Relaxed structures: Ti5Mo4Ir

In Ti5Mo4Ir, every Mo atom was replaced by Nb or W. Each began in the structure of Ti5Mo4Ir, and the atoms and the lattice relaxed within its symmetry.

Ti5Mo4Ir (P4/mmm), relaxed in PBEsol (our DFT code):
{"group": "P4/mmm", "cell": {"a": 3.098, "c": 15.733}, "sites": [["Ir", "1d", 0.5, 0.5, 0.5], ["Mo", "2h", 0.5, 0.5, 0.1002], ["Mo", "2h", 0.5, 0.5, 0.301], ["Ti", "1a", 0, 0, 0], ["Ti", "2g", 0, 0, 0.2024], ["Ti", "2g", 0, 0, 0.4004]]}

Ti5Mo4Ir (P4/mmm), relaxed in r2SCAN-L (VASP):
{"group": "P4/mmm", "cell": {"a": 3.133, "c": 15.924}, "sites": [["Ir", "1d", 0.5, 0.5, 0.5], ["Mo", "2h", 0.5, 0.5, 0.1005], ["Mo", "2h", 0.5, 0.5, 0.3014], ["Ti", "1a", 0, 0, 0], ["Ti", "2g", 0, 0, 0.2027], ["Ti", "2g", 0, 0, 0.4006]]}

Ti5Mo4Ir (P4/mmm), relaxed in LDA (SIESTA):
{"group": "P4/mmm", "cell": {"a": 3.084, "c": 15.609}, "sites": [["Ir", "1d", 0.5, 0.5, 0.5], ["Mo", "2h", 0.5, 0.5, 0.1001], ["Mo", "2h", 0.5, 0.5, 0.3011], ["Ti", "1a", 0, 0, 0], ["Ti", "2g", 0, 0, 0.2022], ["Ti", "2g", 0, 0, 0.4004]]}

Ti5Nb4Ir (P4/mmm), unstable to distortion according to a learned potential, relaxed in r2SCAN (our DFT code):
{"group": "P4/mmm", "cell": {"a": 3.142, "c": 17.024}, "sites": [["Ir", "1d", 0.5, 0.5, 0.5], ["Nb", "2h", 0.5, 0.5, 0.1038], ["Nb", "2h", 0.5, 0.5, 0.3073], ["Ti", "1a", 0, 0, 0], ["Ti", "2g", 0, 0, 0.2067], ["Ti", "2g", 0, 0, 0.409]]}

Ti5Nb4Ir (P4/mmm), unstable to distortion according to a learned potential, relaxed in r2SCAN-L (VASP):
{"group": "P4/mmm", "cell": {"a": 3.152, "c": 17.022}, "sites": [["Ir", "1d", 0.5, 0.5, 0.5], ["Nb", "2h", 0.5, 0.5, 0.1035], ["Nb", "2h", 0.5, 0.5, 0.307], ["Ti", "1a", 0, 0, 0], ["Ti", "2g", 0, 0, 0.2063], ["Ti", "2g", 0, 0, 0.4087]]}

Ti5Nb4Ir (P4/mmm), unstable to distortion according to a learned potential, relaxed in HSE06 (our DFT code) (doubtful: it relaxed to a cell whose proportions differ from the given one's by over 8%):
{"group": "P4/mmm", "cell": {"a": 3.066, "c": 17.971}, "sites": [["Ir", "1d", 0.5, 0.5, 0.5], ["Nb", "2h", 0.5, 0.5, 0.1049], ["Nb", "2h", 0.5, 0.5, 0.3113], ["Ti", "1a", 0, 0, 0], ["Ti", "2g", 0, 0, 0.209], ["Ti", "2g", 0, 0, 0.4119]]}

Ti5W4Ir (P4/mmm), relaxed in r2SCAN (our DFT code):
{"group": "P4/mmm", "cell": {"a": 3.127, "c": 15.965}, "sites": [["Ir", "1d", 0.5, 0.5, 0.5], ["Ti", "1a", 0, 0, 0], ["Ti", "2g", 0, 0, 0.2032], ["Ti", "2g", 0, 0, 0.4016], ["W", "2h", 0.5, 0.5, 0.1013], ["W", "2h", 0.5, 0.5, 0.3022]]}

Ti5W4Ir (P4/mmm), relaxed in r2SCAN-L (VASP):
{"group": "P4/mmm", "cell": {"a": 3.138, "c": 16.006}, "sites": [["Ir", "1d", 0.5, 0.5, 0.5], ["Ti", "1a", 0, 0, 0], ["Ti", "2g", 0, 0, 0.2032], ["Ti", "2g", 0, 0, 0.4016], ["W", "2h", 0.5, 0.5, 0.1013], ["W", "2h", 0.5, 0.5, 0.3022]]}

Ti5W4Ir (P4/mmm), relaxed in HSE06 (our DFT code):
{"group": "P4/mmm", "cell": {"a": 3.111, "c": 16.055}, "sites": [["Ir", "1d", 0.5, 0.5, 0.5], ["Ti", "1a", 0, 0, 0], ["Ti", "2g", 0, 0, 0.2042], ["Ti", "2g", 0, 0, 0.4017], ["W", "2h", 0.5, 0.5, 0.1016], ["W", "2h", 0.5, 0.5, 0.3027]]}

Ti5W4Ir (P4/mmm), relaxed in LDA (SIESTA):
{"group": "P4/mmm", "cell": {"a": 3.092, "c": 15.675}, "sites": [["Ir", "1d", 0.5, 0.5, 0.5], ["Ti", "1a", 0, 0, 0], ["Ti", "2g", 0, 0, 0.2026], ["Ti", "2g", 0, 0, 0.4015], ["W", "2h", 0.5, 0.5, 0.1007], ["W", "2h", 0.5, 0.5, 0.3016]]}

Ti5Nb4Ir (P4/mmm), held on the lattice of Ti5Mo4Ir, relaxed in PBEsol (our DFT code):
{"group": "P4/mmm", "cell": {"a": 3.098, "c": 15.733}, "sites": [["Ir", "1d", 0.5, 0.5, 0.5], ["Nb", "2h", 0.5, 0.5, 0.1008], ["Nb", "2h", 0.5, 0.5, 0.3025], ["Ti", "1a", 0, 0, 0], ["Ti", "2g", 0, 0, 0.2035], ["Ti", "2g", 0, 0, 0.4049]]}

Ti5Nb4Ir (P4/mmm), held on the lattice of Ti5Mo4Ir, relaxed in r2SCAN (our DFT code):
{"group": "P4/mmm", "cell": {"a": 3.121, "c": 15.882}, "sites": [["Ir", "1d", 0.5, 0.5, 0.5], ["Nb", "2h", 0.5, 0.5, 0.101], ["Nb", "2h", 0.5, 0.5, 0.3023], ["Ti", "1a", 0, 0, 0], ["Ti", "2g", 0, 0, 0.2028], ["Ti", "2g", 0, 0, 0.4054]]}

Ti5Nb4Ir (P4/mmm), held on the lattice of Ti5Mo4Ir, relaxed in r2SCAN-L (VASP):
{"group": "P4/mmm", "cell": {"a": 3.133, "c": 15.924}, "sites": [["Ir", "1d", 0.5, 0.5, 0.5], ["Nb", "2h", 0.5, 0.5, 0.101], ["Nb", "2h", 0.5, 0.5, 0.3024], ["Ti", "1a", 0, 0, 0], ["Ti", "2g", 0, 0, 0.2028], ["Ti", "2g", 0, 0, 0.4054]]}

Ti5Nb4Ir (P4/mmm), held on the lattice of Ti5Mo4Ir, relaxed in HSE06 (our DFT code):
{"group": "P4/mmm", "cell": {"a": 3.106, "c": 15.877}, "sites": [["Ir", "1d", 0.5, 0.5, 0.5], ["Nb", "2h", 0.5, 0.5, 0.1012], ["Nb", "2h", 0.5, 0.5, 0.3016], ["Ti", "1a", 0, 0, 0], ["Ti", "2g", 0, 0, 0.2019], ["Ti", "2g", 0, 0, 0.4052]]}
